Computed properties of YGeNO2 (I212121)

This crystal was derived from YTiNO2 (I212121; itself made from LaTiNO2 by substitution) by replacing Ti by Ge.

HSE06: hybrid DFT (VASP), gave the structure
r2SCAN: meta-GGA DFT (VASP), relaxed for itself
MACE-MPA-0: machine-learned potential, relaxed for itself

Computing times, on virtual CPUs of a shared Intel Xeon server
Method | k-points | One run
HSE06 (VASP) | 3×3×3 | 6.3 min on 16 CPUs
r2SCAN (VASP) | 6×6×6 | 4.1 min on 2 CPUs
DSH (VASP) | 4×4×4 | 30 min on 16 CPUs
MACE-MPA-0 | n/a | under 1 s on 1 CPU
One run is the wall time to compute the 10-atom cell from scratch, at fixed geometry with those k-points, plus any analysis of its bands, orbitals and charges, which differs between methods. One run of DSH (VASP) leaves out the run for its permittivity. Semilocal runs correct the energies, forces and stresses of HSE06 (VASP) for a coarse k-mesh, and a single run's time leaves them out.

A machine-learned potential finds that this structure, once disturbed, distorts and gains at least 30 meV per atom. The HSE06 k-mesh is coarse, which can put its gap about 0.05 eV off.

Property | Method and value
Band gap (eV) | HSE06 gives 2.21, r2SCAN gives 1.30
Formation energy (eV/atom) | HSE06 gives −1.924, r2SCAN gives −2.055, MACE-MPA-0 gives −1.894
Volume per atom (Å³) | HSE06 gives 10.75, r2SCAN gives 10.86, MACE-MPA-0 gives 11.36
Bulk modulus (GPa) | MACE-MPA-0 gives 175
Harmonic-mean electron mass (m_e) | HSE06 gives 0.391, r2SCAN gives 0.395
Highest TO phonon at Γ (cm⁻¹) | MACE-MPA-0 gives 803

In HSE06 the gap is indirect.

At 0 K, PBEsol in the program VASP finds it unstable, with imaginary vibration at the zone centre (down to 46i cm⁻¹).

The crystal is orthorhombic (I212121). Its primitive cell in POSCAR format:
YGeNO2
1.0
-2.6614 2.675 3.7766
2.6614 -2.675 3.7766
2.6614 2.675 -3.7766
N O Ge Y
2 4 2 2
Direct
0.9395 0.6895 0.25
0.5605 0.8105 0.75
0.4045 0.75 0.1545
0.0955 0.25 0.3455
0.9533 0.2033 0.75
0.5467 0.2967 0.25
0.25 0.5239 0.2739
0.75 0.9761 0.2261
0.9815 0.75 0.7315
0.5185 0.25 0.7685